Relaxed structures: SrIn5

One point defect at a time was put into SrIn5: Sr vacancy; Sr-on-In antisite (6-fold site); In interstitial. The perfect cell has 24 atoms. Its lattice was held, and the atoms relaxed.

SrIn5 (F-43m), relaxed in r2SCAN:
{"group": "F-43m", "cell": {"a": 8.823}, "sites": [["In", "4c", 0.25, 0.25, 0.25], ["In", "16e", 0.1245, 0.1245, 0.6245], ["Sr", "4a", 0, 0, 0]]}

SrIn5 (F-43m), relaxed in r2SCAN+rVV10:
{"group": "F-43m", "cell": {"a": 8.759}, "sites": [["In", "4c", 0.25, 0.25, 0.25], ["In", "16e", 0.1245, 0.1245, 0.6245], ["Sr", "4a", 0, 0, 0]]}

A neutral Sr vacancy in SrIn5 (F-43m), 24-atom cell, relaxed in r2SCAN:
{"group": "P-43m", "cell": {"a": 8.823}, "sites": [["In", "4e", 0.2094, 0.2094, 0.2094], ["In", "4e", 0.3756, 0.3756, 0.6244], ["In", "12i", 0.1243, 0.1243, 0.6265], ["Sr", "3c", 0, 0.5, 0.5]]}

A neutral Sr vacancy in SrIn5 (F-43m), 24-atom cell, relaxed in PBEsol:
{"group": "P-43m", "cell": {"a": 8.731}, "sites": [["In", "4e", 0.2407, 0.2407, 0.2407], ["In", "4e", 0.3756, 0.3756, 0.6244], ["In", "12i", 0.1227, 0.1227, 0.6294], ["Sr", "3c", 0, 0.5, 0.5]]}

A neutral Sr vacancy in SrIn5 (F-43m), 24-atom cell, relaxed in r2SCAN+rVV10:
{"group": "P-43m", "cell": {"a": 8.759}, "sites": [["In", "4e", 0.2147, 0.2147, 0.2147], ["In", "4e", 0.3756, 0.3756, 0.6244], ["In", "12i", 0.1239, 0.1239, 0.6274], ["Sr", "3c", 0, 0.5, 0.5]]}

A neutral Sr-on-In antisite (6-fold site) in SrIn5 (F-43m), 24-atom cell, relaxed in r2SCAN:
{"group": "R3m", "cell": {"a": 12.477, "c": 15.282}, "sites": [["In", "3a", 0, 0, 0.7642], ["In", "9b", 0.0055, 0.5027, 0.7143], ["In", "9b", 0.0839, 0.1677, 0.5694], ["In", "9b", 0.1657, 0.0828, 0.2084], ["In", "9b", 0.1764, 0.3529, 0.7139], ["In", "18c", 0.0852, 0.4156, 0.538], ["Sr", "3a", 0, 0, 0.3922], ["Sr", "3a", 0, 0, 0.9982], ["Sr", "9b", 0.1697, 0.3395, 0.3332]]}

A neutral Sr-on-In antisite (6-fold site) in SrIn5 (F-43m), 24-atom cell, relaxed in PBEsol:
{"group": "R3m", "cell": {"a": 12.347, "c": 15.122}, "sites": [["In", "3a", 0, 0, 0.761], ["In", "9b", 0.0086, 0.5043, 0.7267], ["In", "9b", 0.084, 0.168, 0.5639], ["In", "9b", 0.167, 0.0835, 0.2085], ["In", "9b", 0.1757, 0.3514, 0.7113], ["In", "18c", 0.0855, 0.4175, 0.5378], ["Sr", "3a", 0, 0, 0.3888], ["Sr", "3a", 0, 0, 0.997], ["Sr", "9b", 0.1703, 0.3405, 0.3318]]}

A neutral Sr-on-In antisite (6-fold site) in SrIn5 (F-43m), 24-atom cell, relaxed in r2SCAN+rVV10:
{"group": "R3m", "cell": {"a": 12.387, "c": 15.171}, "sites": [["In", "3a", 0, 0, 0.7637], ["In", "9b", 0.0062, 0.5031, 0.7169], ["In", "9b", 0.0838, 0.1676, 0.5686], ["In", "9b", 0.1658, 0.0829, 0.2083], ["In", "9b", 0.1765, 0.3529, 0.7132], ["In", "18c", 0.0851, 0.4159, 0.5379], ["Sr", "3a", 0, 0, 0.3917], ["Sr", "3a", 0, 0, 0.9976], ["Sr", "9b", 0.1695, 0.3389, 0.3329]]}

A neutral In interstitial in SrIn5 (F-43m), 24-atom cell, relaxed in r2SCAN:
25
Lattice="0 -8.8228 0 -8.8228 0 0 0 0 -8.8228" pbc="T T T"
In -7.552 -5.682 -7.869
In -1.038 -3.373 -7.86
In -4.3 -0.112 -6.791
In -1.982 -6.587 -6.51
In -6.647 -2.43 -6.51
In -7.395 -8.034 -5.811
In -5.2 -5.839 -5.811
In -3.396 -3.207 -5.806
In -1.204 -1.015 -5.806
Sr -8.706 -4.529 -4.886
In -0.905 -7.767 -3.541
In -3.131 -5.546 -3.53
In -5.467 -3.507 -3.541
In -7.689 -1.28 -3.53
Sr -4.289 -0.122 -3.458
In -6.805 -6.429 -3.013
In -1.774 -2.638 -2.989
In -0.913 -5.565 -1.406
In -7.67 -3.498 -1.406
In -5.747 -7.487 -0.53
In -2.872 -7.51 -0.47
In -2.847 -1.565 -0.516
In -5.724 -1.54 -0.47
Sr -4.297 -4.525 -0.199
Sr -8.709 -0.114 -0.199

A neutral In interstitial in SrIn5 (F-43m), 24-atom cell, relaxed in PBEsol:
25
Lattice="0 -8.731 0 -8.731 0 0 0 0 -8.731" pbc="T T T"
In -7.511 -5.586 -7.777
In -0.99 -3.376 -7.774
In -4.259 -0.106 -6.672
In -1.912 -6.497 -6.472
In -6.6 -2.453 -6.472
In -7.319 -7.953 -5.786
In -5.144 -5.777 -5.786
In -3.365 -3.173 -5.79
In -1.193 -1 -5.79
Sr -8.617 -4.479 -4.786
In -0.932 -7.721 -3.5
In -3.128 -5.523 -3.5
In -5.375 -3.433 -3.5
In -7.574 -1.238 -3.5
Sr -4.252 -0.114 -3.375
In -6.723 -6.374 -2.95
In -1.782 -2.583 -2.949
In -0.905 -5.499 -1.419
In -7.598 -3.46 -1.419
In -2.832 -7.427 -0.478
In -5.669 -1.534 -0.478
In -5.692 -7.404 -0.435
In -2.81 -1.555 -0.428
Sr -4.25 -4.48 -0.231
Sr -8.616 -0.115 -0.231

A neutral In interstitial in SrIn5 (F-43m), 24-atom cell, relaxed in r2SCAN+rVV10:
25
Lattice="0 -8.7591 0 -8.7591 0 0 0 0 -8.7591" pbc="T T T"
In -7.504 -5.634 -7.805
In -1.025 -3.354 -7.801
In -4.269 -0.111 -6.737
In -1.95 -6.535 -6.472
In -6.603 -2.429 -6.472
In -7.341 -7.978 -5.774
In -5.16 -5.798 -5.774
In -3.374 -3.183 -5.771
In -1.196 -1.005 -5.771
Sr -8.644 -4.494 -4.839
In -0.905 -7.717 -3.511
In -3.114 -5.514 -3.504
In -5.422 -3.475 -3.511
In -7.625 -1.266 -3.504
Sr -4.261 -0.119 -3.43
In -6.755 -6.383 -2.986
In -1.768 -2.612 -2.971
In -0.906 -5.52 -1.398
In -7.619 -3.473 -1.398
In -2.847 -7.452 -0.473
In -5.707 -7.431 -0.511
In -2.825 -1.554 -0.502
In -5.686 -1.533 -0.473
Sr -4.266 -4.492 -0.2
Sr -8.646 -0.114 -0.2
